Computed properties of Ca2Ag2Al3Ga3 (C2)

Ca2Ag2Al3Ga3 was derived from BaAgGa3 (I4mm) by replacing Ba by Ca, then replacing 50% of the Ga by Al in an ordered pattern.

How was it computed?
We optimised the atoms and lattice with plane-wave r2SCAN in VASP, keeping the symmetry. For comparison we relaxed it with the machine-learned potential PET-MAD-S 1.6.

Computing times, on virtual CPUs of a shared Intel Xeon server
Method | k-points | One run
r2SCAN (VASP) | 6×6×6 | not given
r2SCAN (GPAW) | 6×6×6 | 3.8 min on 8 CPUs
v2-sregTM (VASP) | 6×6×6 | not given
PET-MAD-S 1.6 | n/a | under 1 s on 1 CPU
One run is the wall time to compute the 10-atom cell from scratch, at fixed geometry with those k-points, plus any analysis of its bands, orbitals and charges, which differs between methods.

The density of states is a broadened average over interpolated bands, and can be 20% or more from the value at the Fermi level itself.

Where are the atoms?
The crystal is monoclinic (C2). Its primitive cell in extended XYZ format, in Å:
10
Lattice="0 -4.0992 4.123 0 4.0958 4.1197 -5.8795 -2.0479 -2.0598" pbc="T T T"
Ga -1.257 -2.042 2.063
Ga -1.257 2.041 2.058
Ga -2.869 -0.003 6.182
Al -2.881 -2.05 4.122
Al -2.88 2.047 4.12
Al -2.889 -0.001 2.061
Ag -4.548 0.001 0.011
Ag -4.548 -0.002 4.111
Ca -0.009 -4.096 4.117
Ca -0.009 -0.005 4.127

What does the calculation predict?
Formation energy (eV/atom): r2SCAN gives −0.393, PET-MAD-S 1.6 gives −0.392
Volume per atom (Å³): r2SCAN gives 19.86, PET-MAD-S 1.6 gives 19.95
Bulk modulus (GPa): PET-MAD-S 1.6 gives 66
Density of states within 0.4 eV of E_F (states/eV per atom): r2SCAN gives 0.31

It has no band gap in r2SCAN.

What is known of its stability?
At 0 K, PET-MAD-S 1.6 finds no imaginary vibration in a supercell of 80 atoms.